Relaxed structures: GeSiCSn

One point defect at a time was put into GeSiCSn: Si-on-C antisite; Ge-on-Sn antisite. The perfect cell has 32 atoms. Its lattice was held, and the atoms relaxed.

GeSiCSn (I212121), relaxed in N12 (VASP):
{"group": "I2_12_12_1", "cell": {"a": 5.106, "b": 5.331, "c": 10.267}, "sites": [["C", "4c", 0, 0.25, 0.6021], ["Ge", "4c", 0, 0.25, 0.1074], ["Si", "4b", 0.25, 0.4263, 0.5], ["Sn", "4a", 0.1845, 0, 0.75]]}

GeSiCSn (I212121), relaxed in r2SCAN+D3(BJ)-ATM (our DFT code):
{"group": "I2_12_12_1", "cell": {"a": 5.149, "b": 5.334, "c": 10.341}, "sites": [["C", "4c", 0, 0.25, 0.6033], ["Ge", "4c", 0, 0.25, 0.1092], ["Si", "4b", 0.25, 0.4294, 0.5], ["Sn", "4a", 0.1881, 0, 0.75]]}

A neutral Si-on-C antisite in GeSiCSn (I212121), 32-atom cell, relaxed in HSE06 (our DFT code) (doubtful: the result may have an error that comes from the set-up or the analysis):
32
Lattice="-5.1586 -5.3482 0 -5.1586 5.3482 0 -5.1586 0 -10.3238" pbc="T T T"
Si -9.045 -2.368 -10.249
Si -6.43 -0.306 -10.249
Ge -10.317 1.337 -9.364
C -7.738 -1.337 -9.26
C -12.896 -1.337 -9.22
Ge -10.317 -4.011 -9.064
Sn -6.653 -2.665 -7.855
Sn -8.823 -0.01 -7.855
Sn -13.814 0.006 -7.704
Sn -6.82 2.668 -7.704
C -7.55 -4.009 -6.35
Ge -10.306 -1.366 -6.298
Ge -5.17 -1.308 -6.298
C -7.926 1.335 -6.35
Si -8.764 -2.975 -5.342
Si -6.712 0.301 -5.342
Si -11.559 0.366 -5.163
Si -9.076 2.308 -5.163
C -10.317 1.337 -4.086
Ge -7.738 -1.337 -4.02
Si -5.159 1.337 -4.048
Ge -7.738 4.011 -4.024
Sn -6.126 -2.697 -2.589
Sn -9.349 0.023 -2.589
Sn -4.128 -0.166 -2.389
Sn -6.189 2.84 -2.389
Ge -7.757 1.319 -1.099
Ge -2.56 1.355 -1.099
C -5.178 -1.454 -0.995
C -5.139 4.128 -0.995
Si -6.467 -0.426 -0.014
Si -3.85 3.1 -0.014

A neutral Si-on-C antisite in GeSiCSn (I212121), 32-atom cell, relaxed in PBEsol (our DFT code) (doubtful: the result may have an error that comes from the set-up or the analysis):
32
Lattice="-5.1563 -5.3573 0 -5.1563 5.3573 0 -5.1563 0 -10.2951" pbc="T T T"
Si -9.038 -2.372 -10.215
Si -6.431 -0.307 -10.215
Ge -10.313 1.339 -9.373
C -12.891 -1.339 -9.198
C -7.734 -1.339 -9.24
Ge -10.313 -4.018 -9.038
Sn -6.631 -2.663 -7.84
Sn -8.838 -0.016 -7.84
Sn -13.8 0.008 -7.679
Sn -6.826 2.671 -7.679
C -7.524 -4.017 -6.335
Ge -10.301 -1.384 -6.26
Ge -5.168 -1.295 -6.26
C -7.945 1.338 -6.335
Si -8.741 -2.99 -5.332
Si -6.728 0.311 -5.332
Si -11.547 0.369 -5.149
Si -9.078 2.31 -5.149
C -10.313 1.339 -4.082
Si -5.156 1.339 -4.051
Ge -7.734 -1.339 -4.007
Ge -7.734 4.018 -4.029
Sn -6.12 -2.706 -2.579
Sn -9.349 0.027 -2.579
Sn -4.129 -0.167 -2.38
Sn -6.183 2.846 -2.38
Ge -7.751 1.317 -1.083
Ge -2.562 1.361 -1.083
C -5.173 -1.461 -0.983
C -5.139 4.14 -0.983
Si -6.466 -0.439 -0.016
Si -3.846 3.118 -0.016

A neutral Si-on-C antisite in GeSiCSn (I212121), 32-atom cell, relaxed in r2SCAN (our DFT code) (doubtful: the result may have an error that comes from the set-up or the analysis):
32
Lattice="-5.1645 -5.3511 0 -5.1645 5.3511 0 -5.1645 0 -10.3769" pbc="T T T"
Si -9.057 -2.372 -10.304
Si -6.436 -0.304 -10.304
Ge -10.329 1.338 -9.402
C -12.911 -1.338 -9.279
C -7.747 -1.338 -9.314
Ge -10.329 -4.013 -9.117
Sn -6.659 -2.667 -7.891
Sn -8.835 -0.008 -7.891
Sn -13.84 0.005 -7.747
Sn -6.818 2.67 -7.747
C -7.565 -4.012 -6.371
C -7.929 1.336 -6.371
Ge -10.317 -1.364 -6.334
Ge -5.177 -1.312 -6.334
Si -8.78 -2.97 -5.365
Si -6.713 0.294 -5.365
Si -11.573 0.361 -5.19
Si -9.085 2.315 -5.19
C -10.329 1.338 -4.117
Si -5.165 1.338 -4.068
Ge -7.747 -1.338 -4.042
Ge -7.747 4.013 -4.044
Sn -6.14 -2.698 -2.602
Sn -9.354 0.022 -2.602
Sn -4.124 -0.163 -2.406
Sn -6.205 2.838 -2.406
Ge -7.769 1.322 -1.104
Ge -2.56 1.354 -1.104
C -5.183 -1.447 -0.995
C -5.146 4.123 -0.995
Si -6.474 -0.416 -0.014
Si -3.855 3.092 -0.014

A neutral Si-on-C antisite in GeSiCSn (I212121), 32-atom cell, relaxed in N12 (VASP) (doubtful: the result may have an error that comes from the set-up or the analysis):
32
Lattice="-5.1057 -5.3309 0 -5.1057 5.3309 0 -5.1057 0 -10.2671" pbc="T T T"
Si -8.947 -2.355 -10.189
Si -6.37 -0.31 -10.189
Ge -10.211 1.333 -9.355
C -12.764 -1.333 -9.183
C -7.659 -1.333 -9.222
Ge -10.211 -3.998 -9.024
Sn -6.571 -2.648 -7.815
Sn -8.747 -0.017 -7.815
Sn -13.657 0.007 -7.658
Sn -6.766 2.658 -7.658
C -7.45 -3.997 -6.308
C -7.867 1.332 -6.308
Ge -10.201 -1.38 -6.231
Ge -5.116 -1.286 -6.231
Si -8.654 -2.98 -5.313
Si -6.663 0.315 -5.313
Si -11.434 0.37 -5.136
Si -8.989 2.295 -5.136
C -10.211 1.333 -4.085
Si -5.106 1.333 -4.054
Ge -7.659 -1.333 -4.003
Ge -7.659 3.998 -4.024
Sn -6.05 -2.694 -2.572
Sn -9.267 0.028 -2.572
Sn -4.102 -0.165 -2.381
Sn -6.109 2.83 -2.381
Ge -7.669 1.312 -1.073
Ge -2.542 1.353 -1.073
C -5.122 -1.453 -0.969
C -5.09 4.118 -0.969
Si -6.403 -0.443 -0.016
Si -3.809 3.109 -0.016

A neutral Si-on-C antisite in GeSiCSn (I212121), 32-atom cell, relaxed in r2SCAN+D3(BJ)-ATM (our DFT code) (doubtful: the result may have an error that comes from the set-up or the analysis):
32
Lattice="-5.1487 -5.3345 0 -5.1487 5.3345 0 -5.1487 0 -10.3409" pbc="T T T"
Si -9.029 -2.366 -10.267
Si -6.417 -0.301 -10.267
Ge -10.297 1.334 -9.373
C -7.723 -1.334 -9.282
C -12.872 -1.334 -9.246
Ge -10.297 -4.001 -9.084
Sn -6.636 -2.658 -7.864
Sn -8.81 -0.009 -7.864
Sn -13.795 0.005 -7.719
Sn -6.799 2.663 -7.719
C -7.538 -4 -6.351
C -7.908 1.333 -6.351
Ge -10.285 -1.362 -6.309
Ge -5.161 -1.305 -6.309
Si -8.75 -2.962 -5.347
Si -6.696 0.295 -5.347
Si -11.536 0.358 -5.172
Si -9.058 2.309 -5.172
C -10.297 1.334 -4.102
Si -5.149 1.334 -4.055
Ge -7.723 -1.334 -4.026
Ge -7.723 4.001 -4.033
Sn -6.12 -2.69 -2.593
Sn -9.326 0.023 -2.593
Sn -4.113 -0.164 -2.398
Sn -6.185 2.831 -2.398
Ge -7.744 1.317 -1.1
Ge -2.553 1.35 -1.1
C -5.167 -1.445 -0.991
C -5.13 4.113 -0.991
Si -6.454 -0.416 -0.014
Si -3.843 3.083 -0.014

A neutral Ge-on-Sn antisite in GeSiCSn (I212121), 32-atom cell, relaxed in HSE06 (our DFT code) (doubtful: the result may have an error that comes from the set-up or the analysis):
32
Lattice="-5.1586 -5.3482 0 -5.1586 5.3482 0 -5.1586 0 -10.3238" pbc="T T T"
Si -9.037 -2.307 -10.303
Si -11.626 -0.354 -10.292
Si -6.431 -0.374 -10.301
Si -9.029 3.113 -10.286
C -7.734 -1.343 -9.252
Ge -10.301 1.354 -9.196
Ge -10.262 -4.06 -9.105
C -12.944 -1.243 -9.144
Sn -6.779 -2.692 -7.751
Ge -13.872 0 -7.743
Sn -8.694 0 -7.743
Sn -6.779 2.692 -7.735
Ge -5.103 -1.288 -6.381
C -7.785 -4.106 -6.341
Ge -10.301 -1.354 -6.289
C -7.734 1.343 -6.233
Si -9.029 -3.113 -5.2
Si -11.626 0.354 -5.194
Si -6.431 0.374 -5.185
Si -9.037 2.307 -5.183
Ge -7.73 -1.371 -4.083
C -10.344 1.348 -4.125
C -5.15 1.315 -4.081
Ge -7.745 4.008 -4.015
Sn -6.132 -2.674 -2.581
Sn -9.348 -0.001 -2.63
Sn -6.104 2.674 -2.581
Sn -4.19 0.001 -2.532
Ge -7.745 1.34 -1.147
Ge -2.572 1.371 -1.079
C -5.15 4.033 -1.081
C -5.185 -1.348 -1.037

A neutral Ge-on-Sn antisite in GeSiCSn (I212121), 32-atom cell, relaxed in PBEsol (our DFT code) (doubtful: the result may have an error that comes from the set-up or the analysis):
32
Lattice="-5.1563 -5.3573 0 -5.1563 5.3573 0 -5.1563 0 -10.2951" pbc="T T T"
Si -9.035 -2.307 -10.273
Si -11.622 -0.359 -10.262
Si -6.428 -0.378 -10.272
Si -9.023 3.131 -10.255
C -7.732 -1.346 -9.235
Ge -10.294 1.359 -9.183
Ge -10.255 -4.068 -9.086
C -12.938 -1.239 -9.121
Sn -6.778 -2.697 -7.729
Ge -13.863 0 -7.721
Sn -8.688 0 -7.721
Sn -6.778 2.697 -7.714
Ge -5.099 -1.289 -6.357
C -7.782 -4.119 -6.321
Ge -10.294 -1.359 -6.259
C -7.732 1.346 -6.207
Si -9.023 -3.131 -5.188
Si -11.622 0.359 -5.181
Si -6.428 0.378 -5.17
Si -9.035 2.307 -5.169
Ge -7.729 -1.377 -4.085
C -5.147 1.313 -4.077
C -10.343 1.351 -4.124
Ge -7.742 4.013 -4.011
Sn -6.128 -2.679 -2.574
Sn -9.347 0.001 -2.627
Sn -6.094 2.679 -2.574
Sn -4.19 -0.001 -2.52
Ge -7.742 1.344 -1.136
Ge -2.573 1.377 -1.062
C -5.147 4.044 -1.071
C -5.186 -1.351 -1.023

A neutral Ge-on-Sn antisite in GeSiCSn (I212121), 32-atom cell, relaxed in r2SCAN (our DFT code) (doubtful: the result may have an error that comes from the set-up or the analysis):
32
Lattice="-5.1645 -5.3511 0 -5.1645 5.3511 0 -5.1645 0 -10.3769" pbc="T T T"
Si -9.046 -2.315 -10.355
Si -6.438 -0.369 -10.354
Si -11.639 -0.349 -10.343
Si -9.04 3.107 -10.338
C -7.743 -1.344 -9.308
Ge -10.272 -4.064 -9.151
C -12.96 -1.244 -9.197
Ge -10.314 1.354 -9.241
Sn -6.779 -2.692 -7.79
Ge -13.897 0 -7.783
Sn -8.712 0 -7.783
Sn -6.779 2.692 -7.775
C -7.795 -4.107 -6.368
Ge -5.108 -1.287 -6.414
Ge -10.314 -1.354 -6.324
C -7.743 1.344 -6.257
Si -9.04 -3.107 -5.227
Si -11.639 0.349 -5.222
Si -6.438 0.369 -5.211
Si -9.046 2.315 -5.211
C -10.355 1.349 -4.157
Ge -7.739 -1.371 -4.101
C -5.156 1.317 -4.112
Ge -7.754 4.011 -4.036
Sn -6.144 -2.676 -2.594
Sn -9.353 -0.001 -2.642
Sn -6.119 2.676 -2.594
Sn -4.188 0.001 -2.546
Ge -7.754 1.34 -1.153
Ge -2.574 1.371 -1.088
C -5.156 4.035 -1.076
C -5.191 -1.349 -1.032

A neutral Ge-on-Sn antisite in GeSiCSn (I212121), 32-atom cell, relaxed in N12 (VASP) (doubtful: the result may have an error that comes from the set-up or the analysis):
32
Lattice="-5.1057 -5.3309 0 -5.1057 5.3309 0 -5.1057 0 -10.2671" pbc="T T T"
Si -8.947 -2.293 -10.246
Si -11.508 -0.359 -10.233
Si -6.366 -0.381 -10.243
Si -8.933 3.124 -10.224
C -7.656 -1.342 -9.224
Ge -10.189 1.355 -9.165
Ge -10.156 -4.05 -9.068
C -12.811 -1.228 -9.103
Sn -6.718 -2.682 -7.707
Ge -13.724 0 -7.7
Sn -8.59 0 -7.7
Sn -6.718 2.682 -7.693
C -7.705 -4.103 -6.298
Ge -5.05 -1.281 -6.332
Ge -10.189 -1.355 -6.235
C -7.656 1.342 -6.177
Si -8.933 -3.124 -5.177
Si -11.508 0.359 -5.168
Si -6.366 0.381 -5.157
Si -8.947 2.293 -5.155
Ge -7.656 -1.371 -4.085
C -10.244 1.346 -4.129
C -5.095 1.304 -4.081
Ge -7.665 3.993 -4.004
Sn -6.063 -2.665 -2.567
Sn -9.266 0.001 -2.623
Sn -6.019 2.665 -2.567
Sn -4.16 -0.001 -2.51
Ge -7.665 1.338 -1.13
C -5.095 4.027 -1.053
C -5.138 -1.346 -1.005
Ge -2.55 1.371 -1.048

A neutral Ge-on-Sn antisite in GeSiCSn (I212121), 32-atom cell, relaxed in r2SCAN+D3(BJ)-ATM (our DFT code) (doubtful: the result may have an error that comes from the set-up or the analysis):
32
Lattice="-5.1487 -5.3345 0 -5.1487 5.3345 0 -5.1487 0 -10.3409" pbc="T T T"
Si -9.018 -2.308 -10.319
Si -6.418 -0.367 -10.319
Si -11.604 -0.347 -10.307
Si -9.012 3.098 -10.302
C -7.719 -1.34 -9.276
C -12.921 -1.239 -9.165
Ge -10.282 1.351 -9.211
Ge -10.24 -4.051 -9.12
Sn -6.759 -2.684 -7.763
Ge -13.854 0 -7.756
Sn -8.685 0 -7.756
Sn -6.759 2.684 -7.748
Ge -5.092 -1.283 -6.392
C -7.772 -4.095 -6.347
Ge -10.282 -1.351 -6.301
C -7.719 1.34 -6.236
Si -9.012 -3.098 -5.209
Si -11.604 0.347 -5.204
Si -6.418 0.367 -5.193
Si -9.018 2.308 -5.193
Ge -7.715 -1.368 -4.088
C -10.324 1.345 -4.143
C -5.14 1.312 -4.097
Ge -7.73 3.998 -4.022
Sn -6.125 -2.667 -2.585
Sn -9.324 -0.001 -2.634
Sn -6.099 2.667 -2.585
Sn -4.176 0.001 -2.536
Ge -7.73 1.336 -1.148
Ge -2.566 1.368 -1.082
C -5.14 4.023 -1.073
C -5.175 -1.345 -1.028
